Relaxed structures: BaMg2Sb2

Biaxial strain was applied to BaMg2Sb2 in the (0001) plane. Positive strain is tensile. The atoms and the rest of the lattice relaxed, so that the only stress is the imposed one.

BaMg2Sb2 (P-3m1), relaxed in PBE+D3 (SIESTA):
{"group": "P-3m1", "cell": {"a": 4.785, "c": 8.12}, "sites": [["Ba", "1a", 0, 0, 0], ["Mg", "2d", "1/3", "2/3", 0.6238], ["Sb", "2d", "1/3", "2/3", 0.2648]]}

BaMg2Sb2 (P-3m1), -1.6% biaxial strain in the (0001) plane, relaxed in PBEsol (VASP):
{"group": "P-3m1", "cell": {"a": 4.686, "c": 8.145}, "sites": [["Ba", "1a", 0, 0, 0], ["Mg", "2d", "1/3", "2/3", 0.6223], ["Sb", "2d", "1/3", "2/3", 0.2654]]}

BaMg2Sb2 (P-3m1), -1.6% biaxial strain in the (0001) plane, relaxed in PBE+D3 (SIESTA):
{"group": "P-3m1", "cell": {"a": 4.708, "c": 8.209}, "sites": [["Ba", "1a", 0, 0, 0], ["Mg", "2d", "1/3", "2/3", 0.6212], ["Sb", "2d", "1/3", "2/3", 0.2655]]}

BaMg2Sb2 (P-3m1), -0.8% biaxial strain in the (0001) plane, relaxed in PBEsol (VASP):
{"group": "P-3m1", "cell": {"a": 4.724, "c": 8.102}, "sites": [["Ba", "1a", 0, 0, 0], ["Mg", "2d", "1/3", "2/3", 0.6235], ["Sb", "2d", "1/3", "2/3", 0.2651]]}

BaMg2Sb2 (P-3m1), -0.8% biaxial strain in the (0001) plane, relaxed in PBE+D3 (SIESTA):
{"group": "P-3m1", "cell": {"a": 4.746, "c": 8.165}, "sites": [["Ba", "1a", 0, 0, 0], ["Mg", "2d", "1/3", "2/3", 0.6225], ["Sb", "2d", "1/3", "2/3", 0.2651]]}

BaMg2Sb2 (P-3m1), +0.8% biaxial strain in the (0001) plane, relaxed in PBEsol (VASP):
{"group": "P-3m1", "cell": {"a": 4.8, "c": 8.015}, "sites": [["Ba", "1a", 0, 0, 0], ["Mg", "2d", "1/3", "2/3", 0.6258], ["Sb", "2d", "1/3", "2/3", 0.2643]]}

BaMg2Sb2 (P-3m1), +0.8% biaxial strain in the (0001) plane, relaxed in PBE+D3 (SIESTA):
{"group": "P-3m1", "cell": {"a": 4.823, "c": 8.076}, "sites": [["Ba", "1a", 0, 0, 0], ["Mg", "2d", "1/3", "2/3", 0.6249], ["Sb", "2d", "1/3", "2/3", 0.2643]]}

BaMg2Sb2 (P-3m1), +1.6% biaxial strain in the (0001) plane, relaxed in PBEsol (VASP):
{"group": "P-3m1", "cell": {"a": 4.838, "c": 7.971}, "sites": [["Ba", "1a", 0, 0, 0], ["Mg", "2d", "1/3", "2/3", 0.6269], ["Sb", "2d", "1/3", "2/3", 0.2638]]}

BaMg2Sb2 (P-3m1), +1.6% biaxial strain in the (0001) plane, relaxed in PBE+D3 (SIESTA):
{"group": "P-3m1", "cell": {"a": 4.861, "c": 8.033}, "sites": [["Ba", "1a", 0, 0, 0], ["Mg", "2d", "1/3", "2/3", 0.6256], ["Sb", "2d", "1/3", "2/3", 0.2637]]}

BaMg2Sb2 (P-3m1), +1.6% biaxial strain in the (0001) plane, other dimensions held, relaxed in PBEsol (VASP):
{"group": "P-3m1", "cell": {"a": 4.838, "c": 8.058}, "sites": [["Ba", "1a", 0, 0, 0], ["Mg", "2d", "1/3", "2/3", 0.6258], ["Sb", "2d", "1/3", "2/3", 0.2649]]}

BaMg2Sb2 (P-3m1), +1.6% biaxial strain in the (0001) plane, other dimensions held, relaxed in PBE+D3 (SIESTA):
{"group": "P-3m1", "cell": {"a": 4.861, "c": 8.121}, "sites": [["Ba", "1a", 0, 0, 0], ["Mg", "2d", "1/3", "2/3", 0.6246], ["Sb", "2d", "1/3", "2/3", 0.2648]]}
